Relaxed structures: GeC

In GeC, every C atom was replaced by B or Si. Each began in the structure of GeC, and the atoms and the lattice relaxed within its symmetry.

GeC (Iba2), relaxed in r2SCAN (our DFT code):
{"group": "Iba2", "cell": {"a": 5.683, "b": 5.706, "c": 5.704}, "sites": [["C", "8c", 0.0689, 0.3801, 0.6502], ["Ge", "8c", 0.1193, 0.1772, 0.3498]]}

GeC (Iba2), relaxed in PBEsol (our DFT code):
{"group": "Iba2", "cell": {"a": 5.664, "b": 5.688, "c": 5.678}, "sites": [["C", "8c", 0.0668, 0.1182, 0.1492], ["Ge", "8c", 0.1228, 0.3239, 0.8508]]}

GeC (Iba2), relaxed in SG4 (VASP):
{"group": "Iba2", "cell": {"a": 5.64, "b": 5.673, "c": 5.647}, "sites": [["C", "8c", 0.0674, 0.3817, 0.649], ["Ge", "8c", 0.1237, 0.1757, 0.351]]}

GeC (Iba2), relaxed in r2SCAN+rVV10+SOC (our DFT code):
{"group": "Iba2", "cell": {"a": 5.665, "b": 5.694, "c": 5.686}, "sites": [["C", "8c", 0.0696, 0.38, 0.65], ["Ge", "8c", 0.1197, 0.1767, 0.35]]}

GeC (Iba2), relaxed in HSE06 (our DFT code):
{"group": "Iba2", "cell": {"a": 5.643, "b": 5.689, "c": 5.661}, "sites": [["C", "8c", 0.0703, 0.3802, 0.6501], ["Ge", "8c", 0.1206, 0.1769, 0.3499]]}

GeC (Iba2), relaxed in LDA (CP2K):
{"group": "Iba2", "cell": {"a": 5.607, "b": 5.623, "c": 5.615}, "sites": [["C", "8c", 0.0683, 0.3806, 0.65], ["Ge", "8c", 0.1199, 0.176, 0.35]]}

GeB (Iba2), relaxed in r2SCAN (our DFT code):
{"group": "Iba2", "cell": {"a": 5.394, "b": 6.42, "c": 6.128}, "sites": [["B", "8c", 0.1266, 0.0895, 0.343], ["Ge", "8c", 0.2483, 0.3441, 0.157]]}

GeB (Iba2), relaxed in PBEsol (our DFT code):
{"group": "Iba2", "cell": {"a": 5.301, "b": 6.368, "c": 6.114}, "sites": [["B", "8c", 0.1213, 0.4082, 0.8452], ["Ge", "8c", 0.2299, 0.1486, 0.6548]]}

GeB (Iba2), relaxed in SG4 (VASP):
{"group": "Iba2", "cell": {"a": 5.253, "b": 6.344, "c": 6.097}, "sites": [["B", "8c", 0.1197, 0.4069, 0.8459], ["Ge", "8c", 0.2244, 0.1464, 0.6541]]}

GeB (Iba2), relaxed in HSE06 (our DFT code):
{"group": "Iba2", "cell": {"a": 5.344, "b": 6.427, "c": 6.117}, "sites": [["B", "8c", 0.127, 0.4106, 0.8433], ["Ge", "8c", 0.244, 0.1546, 0.6567]]}

GeB (Iba2), relaxed in LDA (CP2K):
{"group": "Iba2", "cell": {"a": 5.291, "b": 6.317, "c": 6.042}, "sites": [["B", "8c", 0.1241, 0.4087, 0.8439], ["Ge", "8c", 0.2389, 0.1515, 0.6561]]}

GeSi (Iba2), relaxed in SG4 (VASP):
{"group": "Iba2", "cell": {"a": 6.719, "b": 6.722, "c": 6.718}, "sites": [["Ge", "8c", 0.1489, 0.1081, 0.6471], ["Si", "8c", 0.1455, 0.4022, 0.8529]]}

GeSi (Iba2), relaxed in r2SCAN+rVV10+SOC (our DFT code):
{"group": "Iba2", "cell": {"a": 6.769, "b": 6.775, "c": 6.773}, "sites": [["Ge", "8c", 0.151, 0.3946, 0.1491], ["Si", "8c", 0.1473, 0.0966, 0.3509]]}

GeB (Iba2), held on the lattice of GeC, relaxed in r2SCAN (our DFT code):
{"group": "Iba2", "cell": {"a": 5.682, "b": 5.706, "c": 5.704}, "sites": [["B", "8c", 0.0991, 0.3962, 0.6458], ["Ge", "8c", 0.1232, 0.1908, 0.3542]]}

GeB (Iba2), held on the lattice of GeC, relaxed in PBEsol (our DFT code):
{"group": "Iba2", "cell": {"a": 5.664, "b": 5.688, "c": 5.678}, "sites": [["B", "8c", 0.1012, 0.3985, 0.6447], ["Ge", "8c", 0.1235, 0.1893, 0.3553]]}

GeB (Iba2), held on the lattice of GeC, relaxed in SG4 (VASP):
{"group": "Iba2", "cell": {"a": 5.639, "b": 5.673, "c": 5.647}, "sites": [["B", "8c", 0.1025, 0.3998, 0.6442], ["Ge", "8c", 0.1231, 0.1886, 0.3558]]}

GeB (Iba2), held on the lattice of GeC, relaxed in HSE06 (our DFT code):
{"group": "Iba2", "cell": {"a": 5.644, "b": 5.689, "c": 5.661}, "sites": [["B", "8c", 0.1024, 0.0997, 0.1453], ["Ge", "8c", 0.124, 0.3054, 0.8547]]}

GeB (Iba2), held on the lattice of GeC, relaxed in LDA (CP2K):
{"group": "Iba2", "cell": {"a": 5.606, "b": 5.624, "c": 5.615}, "sites": [["B", "8c", 0.1022, 0.398, 0.6462], ["Ge", "8c", 0.1234, 0.1943, 0.3538]]}
